Relaxed structures: InGa3P3As

In InGa3P3As, every P atom was replaced by N or Sb. Each began in the structure of InGa3P3As, and the atoms and the lattice relaxed within its symmetry.

InGa3P3As (P3m1), relaxed in r2SCAN (GPAW):
{"group": "P3m1", "cell": {"a": 3.969, "c": 13.117}, "sites": [["As", "1a", 0, 0, 0.5599], ["Ga", "1a", 0, 0, 0.2554], ["Ga", "1a", 0, 0, 0.7477], ["Ga", "1c", "2/3", "1/3", 0.495], ["In", "1c", "2/3", "1/3", 0.0003], ["P", "1a", 0, 0, 0.0746], ["P", "1c", "2/3", "1/3", 0.3134], ["P", "1c", "2/3", "1/3", 0.8056]]}

InGa3P3As (P3m1), relaxed in AM05 (SIESTA):
{"group": "P3m1", "cell": {"a": 3.975, "c": 13.123}, "sites": [["As", "1a", 0, 0, 0.5597], ["Ga", "1a", 0, 0, 0.2557], ["Ga", "1a", 0, 0, 0.7481], ["Ga", "1c", "2/3", "1/3", 0.4945], ["In", "1c", "2/3", "1/3", 0.0004], ["P", "1a", 0, 0, 0.075], ["P", "1c", "2/3", "1/3", 0.3131], ["P", "1c", "2/3", "1/3", 0.8054]]}

InGa3N3As (P3m1), relaxed in PBEsol (VASP):
{"group": "P3m1", "cell": {"a": 3.441, "c": 11.626}, "sites": [["As", "1a", 0, 0, 0.5643], ["Ga", "1a", 0, 0, 0.2439], ["Ga", "1a", 0, 0, 0.7786], ["Ga", "1c", "2/3", "1/3", 0.4589], ["In", "1c", "2/3", "1/3", 0.0123], ["N", "1a", 0, 0, 0.0782], ["N", "1c", "2/3", "1/3", 0.2926], ["N", "1c", "2/3", "1/3", 0.8231]]}

InGa3N3As (P3m1), relaxed in AM05 (SIESTA):
{"group": "P3m1", "cell": {"a": 3.472, "c": 11.668}, "sites": [["As", "1a", 0, 0, 0.5637], ["Ga", "1a", 0, 0, 0.2446], ["Ga", "1a", 0, 0, 0.778], ["Ga", "1c", "2/3", "1/3", 0.4597], ["In", "1c", "2/3", "1/3", 0.0125], ["N", "1a", 0, 0, 0.0781], ["N", "1c", "2/3", "1/3", 0.2925], ["N", "1c", "2/3", "1/3", 0.8229]]}

InGa3Sb3As (P3m1), relaxed in PBEsol (VASP):
{"group": "P3m1", "cell": {"a": 4.305, "c": 14.24}, "sites": [["As", "1a", 0, 0, 0.5597], ["Ga", "1a", 0, 0, 0.2604], ["Ga", "1a", 0, 0, 0.7336], ["Ga", "1c", "2/3", "1/3", 0.5103], ["In", "1c", "2/3", "1/3", 0.9935], ["Sb", "1a", 0, 0, 0.0748], ["Sb", "1c", "2/3", "1/3", 0.3228], ["Sb", "1c", "2/3", "1/3", 0.7969]]}

InGa3Sb3As (P3m1), relaxed in AM05 (SIESTA):
{"group": "P3m1", "cell": {"a": 4.335, "c": 14.312}, "sites": [["As", "1a", 0, 0, 0.5598], ["Ga", "1a", 0, 0, 0.2602], ["Ga", "1a", 0, 0, 0.734], ["Ga", "1c", "2/3", "1/3", 0.5102], ["In", "1c", "2/3", "1/3", 0.9939], ["Sb", "1a", 0, 0, 0.0743], ["Sb", "1c", "2/3", "1/3", 0.3226], ["Sb", "1c", "2/3", "1/3", 0.797]]}
